Crystal record: Cd2Bi (Fmmm)

This crystal was built from In2Bi (P6/mmm) by replacing In by Cd, then relaxing it anew from a structure of space group Fmmm.

GPAW relaxed the cell in PBE, with GPAW's PBE PAW data sets, plane waves to 550 eV, Gaussian smearing of 0.1 eV.

Computing times, on virtual CPUs of a shared Intel Xeon (Granite Rapids) server
Method | k-points | One run
PBE (GPAW) | 11×11×11 | 5.1 min on 6 CPUs
r2SCAN (our DFT code) | 11×11×11 | not given
One run is the wall time to compute the 3-atom cell from scratch, at fixed geometry with those k-points, plus any analysis of its bands, orbitals and charges, which differs between methods.

A machine-learned potential finds that this structure, once disturbed, distorts and gains at least 51 meV per atom. Relaxed with PBE (our DFT code) in place of PBE (GPAW), this cell has proportions that differ by 5%, so its geometry is uncertain. The density of states is a broadened average over interpolated bands, and can be 20% or more from the value at the Fermi level itself. The Fermi velocity is from interpolated bands, which at times puts it 10 to 20% too low.

Property | PBE
Formation energy (eV/atom) | 0.084
Volume per atom (Å³) | 26.52
Density of states at E_F (states/eV per atom) | 0.46
Mean Fermi velocity (10⁵ m/s) | 9.6

It has no band gap in PBE, and the states at the Fermi level are mainly Bi p and Cd s.

The machine-learned potential MACE-MPA-0 relaxes the crystal into a higher symmetry, or very nearly so. In PBE it is unstable against its elements.

The crystal is orthorhombic (Fmmm). Its primitive cell in POSCAR format:
Cd2Bi
1.0
2.2549 2.5519 0
-2.2549 2.5519 0
2.2549 0 6.9119
Cd Bi
2 1
Direct
0.6767 0.3233 0.6466
0.3233 0.6767 0.3534
0 0 0